Relaxed structures: TaRuB

In TaRuB, one Ta atom in 12 (11-fold site) was replaced by Nb or Hf. All runs used one cell of 36 atoms, in which the atoms and the lattice relaxed.

TaRuB (Pmma), relaxed in r2SCAN+SOC:
{"group": "Pmma", "cell": {"a": 10.784, "b": 3.2, "c": 6.305}, "sites": [["B", "2e", 0.25, 0, 0.5508], ["B", "4j", 0.0847, 0.5, 0.0504], ["Ru", "2f", 0.25, 0.5, 0.7987], ["Ru", "4j", 0.125, 0.5, 0.4257], ["Ta", "2e", 0.25, 0, 0.1443], ["Ta", "4i", 0.0443, 0, 0.7771]]}

TaRuB (Pmma), relaxed in HSE06 (doubtful: the cell's symmetry or starting geometry may have kept it from a lower structure):
{"group": "Pmma", "cell": {"a": 10.879, "b": 3.119, "c": 6.345}, "sites": [["B", "2e", 0.25, 0, 0.5509], ["B", "4j", 0.0826, 0.5, 0.0495], ["Ru", "2f", 0.25, 0.5, 0.7978], ["Ru", "4j", 0.1256, 0.5, 0.4277], ["Ta", "2e", 0.25, 0, 0.1443], ["Ta", "4i", 0.0437, 0, 0.7783]]}

TaRuB (Pmma), relaxed in HISS (doubtful: the cell's symmetry or starting geometry may have kept it from a lower structure):
{"group": "Pmma", "cell": {"a": 10.902, "b": 3.068, "c": 6.374}, "sites": [["B", "2e", 0.25, 0, 0.5479], ["B", "4j", 0.0818, 0.5, 0.0495], ["Ru", "2f", 0.25, 0.5, 0.7976], ["Ru", "4j", 0.1254, 0.5, 0.4287], ["Ta", "2e", 0.25, 0, 0.144], ["Ta", "4i", 0.0435, 0, 0.7785]]}

Nb substituting for Ta (11-fold site) in TaRuB (Pmma), 1 in 12, relaxed in r2SCAN (doubtful: the cells may differ in a second way, such as a distortion that only some of them made, so their differences needn't come from the stated change):
{"group": "Amm2", "cell": {"a": 10.79, "b": 6.408, "c": 12.607}, "sites": [["B", "2a", 0, 0, 0.2816], ["B", "2a", 0, 0, 0.7707], ["B", "2b", 0.5, 0, 0.2126], ["B", "2b", 0.5, 0, 0.7312], ["B", "8f", 0.1652, 0.2483, 0.025], ["B", "8f", 0.335, 0.2476, 0.4755], ["Nb", "2b", 0.5, 0, 0.9322], ["Ru", "4d", 0, 0.2371, 0.8994], ["Ru", "4e", 0.5, 0.2277, 0.6011], ["Ru", "8f", 0.125, 0.2473, 0.2126], ["Ru", "8f", 0.3745, 0.2482, 0.2877], ["Ta", "2a", 0, 0, 0.0743], ["Ta", "2a", 0, 0, 0.5698], ["Ta", "2b", 0.5, 0, 0.424], ["Ta", "4c", 0.2037, 0, 0.3884], ["Ta", "4c", 0.2082, 0, 0.8874], ["Ta", "4c", 0.2909, 0, 0.6126], ["Ta", "4c", 0.2977, 0, 0.1112]]}

Nb substituting for Ta (11-fold site) in TaRuB (Pmma), 1 in 12, relaxed in PBEsol (doubtful: the cells may differ in a second way, such as a distortion that only some of them made, so their differences needn't come from the stated change):
{"group": "Amm2", "cell": {"a": 10.747, "b": 6.375, "c": 12.561}, "sites": [["B", "2a", 0, 0, 0.2806], ["B", "2a", 0, 0, 0.7707], ["B", "2b", 0.5, 0, 0.2161], ["B", "2b", 0.5, 0, 0.7309], ["B", "8f", 0.165, 0.2484, 0.0251], ["B", "8f", 0.335, 0.248, 0.4751], ["Nb", "2b", 0.5, 0, 0.9311], ["Ru", "4d", 0, 0.2385, 0.8993], ["Ru", "4e", 0.5, 0.2322, 0.6011], ["Ru", "8f", 0.1251, 0.2475, 0.213], ["Ru", "8f", 0.3746, 0.2477, 0.2871], ["Ta", "2a", 0, 0, 0.0741], ["Ta", "2a", 0, 0, 0.5701], ["Ta", "2b", 0.5, 0, 0.425], ["Ta", "4c", 0.2037, 0, 0.3884], ["Ta", "4c", 0.208, 0, 0.8873], ["Ta", "4c", 0.2914, 0, 0.6126], ["Ta", "4c", 0.2973, 0, 0.1113]]}

Nb substituting for Ta (11-fold site) in TaRuB (Pmma), 1 in 12, relaxed in r2SCAN+SOC (doubtful: the cells may differ in a second way, such as a distortion that only some of them made, so their differences needn't come from the stated change):
{"group": "Amm2", "cell": {"a": 10.781, "b": 6.413, "c": 12.601}, "sites": [["B", "2a", 0, 0, 0.2834], ["B", "2a", 0, 0, 0.77], ["B", "2b", 0.5, 0, 0.2134], ["B", "2b", 0.5, 0, 0.731], ["B", "8f", 0.1649, 0.2482, 0.0249], ["B", "8f", 0.335, 0.2475, 0.4754], ["Nb", "2b", 0.5, 0, 0.9318], ["Ru", "4d", 0, 0.2338, 0.8994], ["Ru", "4e", 0.5, 0.2292, 0.6009], ["Ru", "8f", 0.1251, 0.2477, 0.2124], ["Ru", "8f", 0.3745, 0.2474, 0.2877], ["Ta", "2a", 0, 0, 0.075], ["Ta", "2a", 0, 0, 0.5692], ["Ta", "2b", 0.5, 0, 0.4243], ["Ta", "4c", 0.2031, 0, 0.3887], ["Ta", "4c", 0.2086, 0, 0.8875], ["Ta", "4c", 0.291, 0, 0.6126], ["Ta", "4c", 0.2975, 0, 0.1111]]}

Nb substituting for Ta (11-fold site) in TaRuB (Pmma), 1 in 12, relaxed in HSE06 (doubtful: the cells may differ in a second way, such as a distortion that only some of them made, so their differences needn't come from the stated change):
{"group": "Amm2", "cell": {"a": 10.795, "b": 6.357, "c": 12.587}, "sites": [["B", "2a", 0, 0, 0.2952], ["B", "2a", 0, 0, 0.77], ["B", "2b", 0.5, 0, 0.2044], ["B", "2b", 0.5, 0, 0.7299], ["B", "8f", 0.1648, 0.2475, 0.0241], ["B", "8f", 0.3352, 0.247, 0.4759], ["Nb", "2b", 0.5, 0, 0.9342], ["Ru", "4d", 0, 0.2229, 0.8993], ["Ru", "4e", 0.5, 0.2229, 0.6008], ["Ru", "8f", 0.1253, 0.2477, 0.7119], ["Ru", "8f", 0.3746, 0.2484, 0.7879], ["Ta", "2a", 0, 0, 0.0777], ["Ta", "2a", 0, 0, 0.5661], ["Ta", "2b", 0.5, 0, 0.4225], ["Ta", "4c", 0.2024, 0, 0.3883], ["Ta", "4c", 0.2095, 0, 0.8879], ["Ta", "4c", 0.2909, 0, 0.6123], ["Ta", "4c", 0.2977, 0, 0.1117]]}

Nb substituting for Ta (11-fold site) in TaRuB (Pmma), 1 in 12, relaxed in HISS (doubtful: the cells may differ in a second way, such as a distortion that only some of them made, so their differences needn't come from the stated change):
{"group": "Amm2", "cell": {"a": 10.776, "b": 6.329, "c": 12.562}, "sites": [["B", "2a", 0, 0, 0.2966], ["B", "2a", 0, 0, 0.7706], ["B", "2b", 0.5, 0, 0.2031], ["B", "2b", 0.5, 0, 0.7297], ["B", "8f", 0.1653, 0.2474, 0.024], ["B", "8f", 0.3346, 0.2469, 0.4761], ["Nb", "2b", 0.5, 0, 0.9348], ["Ru", "4d", 0, 0.2219, 0.8996], ["Ru", "4e", 0.5, 0.2217, 0.6004], ["Ru", "8f", 0.1253, 0.2474, 0.7118], ["Ru", "8f", 0.3746, 0.248, 0.788], ["Ta", "2a", 0, 0, 0.0775], ["Ta", "2a", 0, 0, 0.5657], ["Ta", "2b", 0.5, 0, 0.4224], ["Ta", "4c", 0.2022, 0, 0.3882], ["Ta", "4c", 0.2092, 0, 0.8877], ["Ta", "4c", 0.291, 0, 0.6124], ["Ta", "4c", 0.298, 0, 0.1117]]}

Hf substituting for Ta (11-fold site) in TaRuB (Pmma), 1 in 12, relaxed in r2SCAN (doubtful: the cells may differ in a second way, such as a distortion that only some of them made, so their differences needn't come from the stated change):
{"group": "Amm2", "cell": {"a": 10.848, "b": 6.379, "c": 12.644}, "sites": [["B", "2a", 0, 0, 0.2824], ["B", "2a", 0, 0, 0.7702], ["B", "2b", 0.5, 0, 0.2203], ["B", "2b", 0.5, 0, 0.7258], ["B", "8f", 0.1645, 0.2493, 0.0249], ["B", "8f", 0.3319, 0.2471, 0.4758], ["Hf", "2b", 0.5, 0, 0.9282], ["Ru", "4d", 0, 0.2343, 0.8989], ["Ru", "4e", 0.5, 0.2405, 0.6011], ["Ru", "8f", 0.1246, 0.2498, 0.2125], ["Ru", "8f", 0.374, 0.2451, 0.2865], ["Ta", "2a", 0, 0, 0.0748], ["Ta", "2a", 0, 0, 0.5691], ["Ta", "2b", 0.5, 0, 0.4266], ["Ta", "4c", 0.2023, 0, 0.3887], ["Ta", "4c", 0.2076, 0, 0.8884], ["Ta", "4c", 0.292, 0, 0.6129], ["Ta", "4c", 0.2945, 0, 0.1121]]}

Hf substituting for Ta (11-fold site) in TaRuB (Pmma), 1 in 12, relaxed in PBEsol (doubtful: the cells may differ in a second way, such as a distortion that only some of them made, so their differences needn't come from the stated change):
{"group": "Amm2", "cell": {"a": 10.798, "b": 6.356, "c": 12.59}, "sites": [["B", "2a", 0, 0, 0.2805], ["B", "2a", 0, 0, 0.7705], ["B", "2b", 0.5, 0, 0.2205], ["B", "2b", 0.5, 0, 0.7263], ["B", "8f", 0.1645, 0.2493, 0.0251], ["B", "8f", 0.3323, 0.247, 0.4757], ["Hf", "2b", 0.5, 0, 0.9283], ["Ru", "4d", 0, 0.2371, 0.8988], ["Ru", "4e", 0.5, 0.2406, 0.6012], ["Ru", "8f", 0.1246, 0.2495, 0.2128], ["Ru", "8f", 0.3739, 0.2452, 0.2863], ["Ta", "2a", 0, 0, 0.0743], ["Ta", "2a", 0, 0, 0.5697], ["Ta", "2b", 0.5, 0, 0.4266], ["Ta", "4c", 0.2027, 0, 0.3885], ["Ta", "4c", 0.2074, 0, 0.8881], ["Ta", "4c", 0.2921, 0, 0.6131], ["Ta", "4c", 0.2947, 0, 0.1122]]}

Hf substituting for Ta (11-fold site) in TaRuB (Pmma), 1 in 12, relaxed in r2SCAN+SOC (doubtful: the cells may differ in a second way, such as a distortion that only some of them made, so their differences needn't come from the stated change):
{"group": "Amm2", "cell": {"a": 10.844, "b": 6.375, "c": 12.645}, "sites": [["B", "2a", 0, 0, 0.2836], ["B", "2a", 0, 0, 0.7696], ["B", "2b", 0.5, 0, 0.2217], ["B", "2b", 0.5, 0, 0.725], ["B", "8f", 0.1644, 0.2494, 0.0249], ["B", "8f", 0.3319, 0.247, 0.4757], ["Hf", "2b", 0.5, 0, 0.9275], ["Ru", "4d", 0, 0.2315, 0.8989], ["Ru", "4e", 0.5, 0.2439, 0.6009], ["Ru", "8f", 0.1247, 0.2496, 0.7124], ["Ru", "8f", 0.3739, 0.2446, 0.2864], ["Ta", "2a", 0, 0, 0.0754], ["Ta", "2a", 0, 0, 0.5687], ["Ta", "2b", 0.5, 0, 0.4272], ["Ta", "4c", 0.2019, 0, 0.3889], ["Ta", "4c", 0.2079, 0, 0.8886], ["Ta", "4c", 0.2923, 0, 0.6127], ["Ta", "4c", 0.294, 0, 0.1119]]}

Hf substituting for Ta (11-fold site) in TaRuB (Pmma), 1 in 12, relaxed in HISS (doubtful: the cells may differ in a second way, such as a distortion that only some of them made, so their differences needn't come from the stated change):
{"group": "Amm2", "cell": {"a": 10.885, "b": 6.232, "c": 12.661}, "sites": [["B", "2a", 0, 0, 0.2942], ["B", "2a", 0, 0, 0.7702], ["B", "2b", 0.5, 0, 0.2242], ["B", "2b", 0.5, 0, 0.7248], ["B", "8f", 0.1648, 0.2489, 0.0236], ["B", "8f", 0.3297, 0.2469, 0.4759], ["Hf", "2b", 0.5, 0, 0.9272], ["Ru", "4d", 0, 0.2223, 0.8986], ["Ru", "4e", 0.5, 0.2454, 0.6004], ["Ru", "8f", 0.1244, 0.2473, 0.7121], ["Ru", "8f", 0.3743, 0.2463, 0.2858], ["Ta", "2a", 0, 0, 0.077], ["Ta", "2a", 0, 0, 0.5666], ["Ta", "2b", 0.5, 0, 0.4268], ["Ta", "4c", 0.2006, 0, 0.3886], ["Ta", "4c", 0.2077, 0, 0.8885], ["Ta", "4c", 0.2913, 0, 0.6121], ["Ta", "4c", 0.2925, 0, 0.1115]]}
